Relaxed structures: WMoPd4

Shear strain was applied to WMoPd4 between [001] and [110]. The strain is the decrease of the right angle between them, in hundredths of a radian. Only the atoms relaxed in the strained cells.

WMoPd4 (P4/mmm), relaxed in r2SCAN (VASP):
{"group": "P4/mmm", "cell": {"a": 2.752, "c": 11.925}, "sites": [["Mo", "1d", 0.5, 0.5, 0.5], ["Pd", "2g", 0, 0, 0.3378], ["Pd", "2h", 0.5, 0.5, 0.1625], ["W", "1a", 0, 0, 0]]}

WMoPd4 (P4/mmm), relaxed in LDA (Quantum ESPRESSO):
{"group": "P4/mmm", "cell": {"a": 2.717, "c": 11.699}, "sites": [["Mo", "1d", 0.5, 0.5, 0.5], ["Pd", "2g", 0, 0, 0.3375], ["Pd", "2h", 0.5, 0.5, 0.1634], ["W", "1a", 0, 0, 0]]}

WMoPd4 (P4/mmm), +1.5% shear strain between [001] and [110], relaxed in r2SCAN (VASP):
{"group": "C2/m", "cell": {"a": 3.892, "b": 3.892, "c": 11.924, "beta": 90.86}, "sites": [["Mo", "2d", 0, 0.5, 0.5], ["Pd", "4i", 0.0024, 0, 0.6622], ["Pd", "4i", 0.0025, 0.5, 0.1625], ["W", "2a", 0, 0, 0]]}

WMoPd4 (P4/mmm), +1.5% shear strain between [001] and [110], relaxed in PBEsol (GPAW):
{"group": "C2/m", "cell": {"a": 3.869, "b": 3.869, "c": 11.788, "beta": 90.86}, "sites": [["Mo", "2d", 0, 0.5, 0.5], ["Pd", "4i", 0.0024, 0, 0.6623], ["Pd", "4i", 0.0025, 0.5, 0.163], ["W", "2a", 0, 0, 0]]}

WMoPd4 (P4/mmm), +3% shear strain between [001] and [110], relaxed in r2SCAN (VASP):
{"group": "C2/m", "cell": {"a": 3.892, "b": 3.892, "c": 11.925, "beta": 91.72}, "sites": [["Mo", "2d", 0, 0.5, 0.5], ["Pd", "4i", 0.0048, 0, 0.6621], ["Pd", "4i", 0.005, 0.5, 0.1624], ["W", "2a", 0, 0, 0]]}

WMoPd4 (P4/mmm), +3% shear strain between [001] and [110], relaxed in PBEsol (GPAW):
{"group": "C2/m", "cell": {"a": 3.87, "b": 3.869, "c": 11.789, "beta": 91.72}, "sites": [["Mo", "2d", 0, 0.5, 0.5], ["Pd", "4i", 0.0047, 0, 0.6622], ["Pd", "4i", 0.0051, 0.5, 0.1629], ["W", "2a", 0, 0, 0]]}

WMoPd4 (P4/mmm), +4.5% shear strain between [001] and [110], relaxed in r2SCAN (VASP):
{"group": "C2/m", "cell": {"a": 3.893, "b": 3.892, "c": 11.927, "beta": 92.58}, "sites": [["Mo", "2d", 0, 0.5, 0.5], ["Pd", "4i", 0.0073, 0, 0.6619], ["Pd", "4i", 0.0077, 0.5, 0.1623], ["W", "2a", 0, 0, 0]]}

WMoPd4 (P4/mmm), +4.5% shear strain between [001] and [110], relaxed in PBEsol (GPAW):
{"group": "C2/m", "cell": {"a": 3.87, "b": 3.869, "c": 11.791, "beta": 92.58}, "sites": [["Mo", "2d", 0, 0.5, 0.5], ["Pd", "4i", 0.0072, 0, 0.6621], ["Pd", "4i", 0.0077, 0.5, 0.1627], ["W", "2a", 0, 0, 0]]}

WMoPd4 (P4/mmm), +4.5% shear strain between [001] and [110], relaxed in LDA (Quantum ESPRESSO):
{"group": "C2/m", "cell": {"a": 3.843, "b": 3.842, "c": 11.703, "beta": 92.58}, "sites": [["Mo", "2d", 0, 0.5, 0.5], ["Pd", "4i", 0.007, 0, 0.6622], ["Pd", "4i", 0.0074, 0.5, 0.1631], ["W", "2a", 0, 0, 0]]}
